Relaxed structures: Sr3V2O8

Biaxial strain was applied to Sr3V2O8 in the (0001) plane. Positive strain is tensile. The atoms and the rest of the lattice relaxed, so that the only stress is the imposed one.

Sr3V2O8 (R-3m), -1.5% biaxial strain in the (0001) plane, relaxed in HSE06 (VASP):
{"group": "R-3m", "cell": {"a": 5.558, "c": 20.256}, "sites": [["O", "6c", 0, 0, 0.3226], ["O", "18h", 0.0014, 0.5007, 0.232], ["Sr", "3a", 0, 0, 0], ["Sr", "6c", 0, 0, 0.2026], ["V", "6c", 0, 0, 0.4058]]}

Sr3V2O8 (R-3m), -1.5% biaxial strain in the (0001) plane, relaxed in PBEsol (VASP):
{"group": "R-3m", "cell": {"a": 5.498, "c": 20.248}, "sites": [["O", "6c", 0, 0, 0.3219], ["O", "18h", 0.0033, 0.5017, 0.7687], ["Sr", "3a", 0, 0, 0], ["Sr", "6c", 0, 0, 0.2029], ["V", "6c", 0, 0, 0.4059]]}

Sr3V2O8 (R-3m), -1.5% biaxial strain in the (0001) plane, relaxed in r2SCAN (VASP):
{"group": "R-3m", "cell": {"a": 5.534, "c": 20.357}, "sites": [["O", "6c", 0, 0, 0.3223], ["O", "18h", 0.0015, 0.5007, 0.7685], ["Sr", "3a", 0, 0, 0], ["Sr", "6c", 0, 0, 0.2028], ["V", "6c", 0, 0, 0.4059]]}

Sr3V2O8 (R-3m), +1.5% biaxial strain in the (0001) plane, relaxed in HSE06 (VASP):
{"group": "R-3m", "cell": {"a": 5.727, "c": 19.873}, "sites": [["O", "6c", 0, 0, 0.3217], ["O", "18h", 0.0068, 0.5034, 0.2327], ["Sr", "3a", 0, 0, 0], ["Sr", "6c", 0, 0, 0.2006], ["V", "6c", 0, 0, 0.406]]}

Sr3V2O8 (R-3m), +1.5% biaxial strain in the (0001) plane, relaxed in PBEsol (VASP):
{"group": "R-3m", "cell": {"a": 5.666, "c": 19.858}, "sites": [["O", "6c", 0, 0, 0.3212], ["O", "18h", 0.0019, 0.5009, 0.2319], ["Sr", "3a", 0, 0, 0], ["Sr", "6c", 0, 0, 0.2009], ["V", "6c", 0, 0, 0.4064]]}

Sr3V2O8 (R-3m), +1.5% biaxial strain in the (0001) plane, relaxed in r2SCAN (VASP):
{"group": "R-3m", "cell": {"a": 5.703, "c": 19.979}, "sites": [["O", "6c", 0, 0, 0.3215], ["O", "18h", 0.0038, 0.5019, 0.2321], ["Sr", "3a", 0, 0, 0], ["Sr", "6c", 0, 0, 0.2009], ["V", "6c", 0, 0, 0.4063]]}

Sr3V2O8 (R-3m), +3% biaxial strain in the (0001) plane, relaxed in HSE06 (VASP):
{"group": "R-3m", "cell": {"a": 5.812, "c": 19.694}, "sites": [["O", "6c", 0, 0, 0.3211], ["O", "18h", 0.0096, 0.5048, 0.2331], ["Sr", "3a", 0, 0, 0], ["Sr", "6c", 0, 0, 0.1994], ["V", "6c", 0, 0, 0.406]]}

Sr3V2O8 (R-3m), +3% biaxial strain in the (0001) plane, relaxed in PBEsol (VASP):
{"group": "R-3m", "cell": {"a": 5.749, "c": 19.673}, "sites": [["O", "6c", 0, 0, 0.3207], ["O", "18h", 0.0045, 0.5023, 0.2323], ["Sr", "3a", 0, 0, 0], ["Sr", "6c", 0, 0, 0.1997], ["V", "6c", 0, 0, 0.4064]]}

Sr3V2O8 (R-3m), +3% biaxial strain in the (0001) plane, relaxed in r2SCAN (VASP):
{"group": "R-3m", "cell": {"a": 5.787, "c": 19.798}, "sites": [["O", "6c", 0, 0, 0.321], ["O", "18h", 0.0065, 0.5033, 0.2325], ["Sr", "3a", 0, 0, 0], ["Sr", "6c", 0, 0, 0.1998], ["V", "6c", 0, 0, 0.4063]]}

Sr3V2O8 (R-3m), +3% biaxial strain in the (0001) plane, other dimensions held, relaxed in HSE06 (VASP):
{"group": "R-3m", "cell": {"a": 5.812, "c": 20.06}, "sites": [["O", "6c", 0, 0, 0.3221], ["O", "18h", 0.01, 0.505, 0.2332], ["Sr", "3a", 0, 0, 0], ["Sr", "6c", 0, 0, 0.2007], ["V", "6c", 0, 0, 0.4058]]}

Sr3V2O8 (R-3m), +3% biaxial strain in the (0001) plane, other dimensions held, relaxed in PBEsol (VASP):
{"group": "R-3m", "cell": {"a": 5.749, "c": 20.047}, "sites": [["O", "6c", 0, 0, 0.3216], ["O", "18h", 0.0049, 0.5025, 0.2324], ["Sr", "3a", 0, 0, 0], ["Sr", "6c", 0, 0, 0.2009], ["V", "6c", 0, 0, 0.4062]]}

Sr3V2O8 (R-3m), +3% biaxial strain in the (0001) plane, other dimensions held, relaxed in r2SCAN (VASP):
{"group": "R-3m", "cell": {"a": 5.787, "c": 20.165}, "sites": [["O", "6c", 0, 0, 0.3219], ["O", "18h", 0.0069, 0.5035, 0.2326], ["Sr", "3a", 0, 0, 0], ["Sr", "6c", 0, 0, 0.201], ["V", "6c", 0, 0, 0.4061]]}
